Computed properties of Cu2HgSiTe4 (I-4)

This crystal was built from Cu2HgSiSe4 (I-4; itself made from CuGaSe2 by substitution) by replacing Se by Te.

We optimised the atoms and lattice with plane-wave PBE in VASP, keeping the symmetry. We then ran the hybrid HSE06 (VASP) and mBJ (VASP) on the result. For comparison we relaxed it with the machine-learned potential PET-MAD-S 1.6.

Computing times, on virtual CPUs of a shared server
Method | k-points | One run
PBE (VASP) | 6×6×6 | 4 min on 2 CPUs
mBJ (VASP) | 6×6×6 | 12 min on 6 CPUs
HSE06 (VASP) | 3×3×3 | 9.5 min on 4 CPUs
PET-MAD-S 1.6 | n/a | under 1 s on 1 CPU
One run is the wall time to compute the 8-atom cell from scratch, at fixed geometry with those k-points, plus any analysis of its bands, orbitals and charges, which differs between methods.

Spin-orbit coupling is left out of the properties listed below, though the crystal holds Hg and Te.

Property | Method and value
Band gap (eV) | PBE gives 0.03, HSE06 gives 0.84, mBJ gives 0.62
Formation energy (eV/atom) | PBE gives −0.096, PET-MAD-S 1.6 gives −0.136
Volume per atom (Å³) | PBE gives 28.99, PET-MAD-S 1.6 gives 28.19
Bulk modulus (GPa) | PET-MAD-S 1.6 gives 53

The PBE gap is so narrow that the bands may be crossed or inverted.

At 0 K, PET-MAD-S 1.6 finds no imaginary vibration in a supercell of 64 atoms.

data_Cu2HgSiTe4
_symmetry_space_group_name_H-M 'I-4'
_symmetry_Int_Tables_number 82
_cell_length_a 6.141
_cell_length_b 6.141
_cell_length_c 12.301
_cell_angle_alpha 90
_cell_angle_beta 90
_cell_angle_gamma 90
loop_
_atom_site_label
_atom_site_fract_x
_atom_site_fract_y
_atom_site_fract_z
Si1 0 0 0.5
Cu1 0 0.5 0.25
Cu2 0 0 0
Te1 0.2284 0.2663 0.3824
Hg1 0.5 0 0.25

Cu has 4 Te at 2.58 to 2.63 Å; Si has 4 Te at 2.59 Å; Hg has 4 Te at 2.85 Å.